Ba3RuNiO7 (I4mm)

The starting structure is that of Sr3RuMnO7 (I4mm), with Mn replaced by Ni, and Sr replaced by Ba.

VASP relaxed the atoms and the lattice in PBE+U, with PBE PAW potentials (O, Ni_pv, Ru_pv, Ba_sv_GW), a 520 eV cutoff, Gaussian smearing of 0.05 eV, U = 6.2 eV on Ni d and 6×6×6 k-points along the computed cell's own vectors. r2SCAN was run once at that geometry, with no U, from the same starting spins. The spins are collinear and spin–orbit coupling is left out, so no moment has an orbital part. An atom's moment is the part within a sphere round it, so the atoms' moments needn't add up to the cell's. In a test, such moments on V to Ni lay typically 0.2 to 0.4 μB from measured ordered moments. In a test, a search of spin orders like the one below ended with antiparallel spins for three in four known antiferromagnets, and with parallel ones for seven in eight ferromagnets.

Computing times, on virtual CPUs of a shared Intel Xeon server
Method | k-points | Work | Runs | Total CPU time
PBE+U (VASP) | 6×6×6 | 1 cell of 12 atoms, relaxed | 16 | 17 h
r2SCAN (VASP) | 6×6×6 | 1 cell of 12 atoms, fixed geometry | 1 | 52 min
A total includes any relaxation, mostly from another method's geometry, and further runs for band edges, spin states, other properties or references, whose cells and meshes can differ.

In a metal, r2SCAN tends to overstate moments. The PBE+U formation energy is against the pure elements, each relaxed by the same method but with no U on Ni. It includes the fitted corrections of Wang et al. (2021) that the Materials Project uses: −0.687 eV for each O and −2.541 eV for each Ni. In a test on known compounds, such values lay typically 0.05 eV per atom from measured enthalpies, and over 0.18 in one case of ten. It doesn't show whether the crystal is stable against other compounds.

Net spin moment of the 12-atom cell: PBE+U gives 3.50 μB, r2SCAN gives 3.52 μB
Formation energy: PBE+U gives −2.244 eV/atom
Volume: PBE+U gives 14.88 Å³ per atom

In PBE+U the state given has parallel spins, and no gap or one of under 0.1 eV. Its spins started with sizes of 3 μB on Ni and 2 μB on Ru. The crystal was first relaxed from a start with parallel spins, and two other patterns of signs were then tried at that geometry. The first state is the one given. The nearest other had antiparallel spins that cancel, and lay within 1 meV per atom of Ni or Ru of it, above or below. So small a difference leaves the true order open. The relaxation kept the symmetry of the atoms and their starting spins. Any distortions of under 0.02 Å were then averaged out.

The crystal is tetragonal, I4mm (No. 107), with a = 3.972 Å, c = 22.646 Å. These and the sites are of the conventional cell, and the computed one has 12 atoms.

Element | Site | Position | Spin moment in PBE+U (μB) | Spin moment in r2SCAN (μB)
O | 2a | 0, 0, 0.1988 | −0.01 | 0.08
O | 2a | 0, 0, 0.8144 | 0.15 | 0.14
O | 4b | 0, 1/2, 0.0949 | −0.16 | −0.06
O | 4b | 0, 1/2, 0.3993 | 0.13 | 0.13
O | 2a | 0, 0, 0.9846 | 0.26 | 0.27
Ni | 2a | 0, 0, 0.1079 | 1.58 | 1.11
Ru | 2a | 0, 0, 0.9022 | 1.34 | 1.56
Ba | 2a | 0, 0, 0.3115 | 0.01 | 0.01
Ba | 2a | 0, 0, 0.6803 | 0.00 | 0.00
Ba | 2a | 0, 0, 0.5120 | 0.01 | 0.01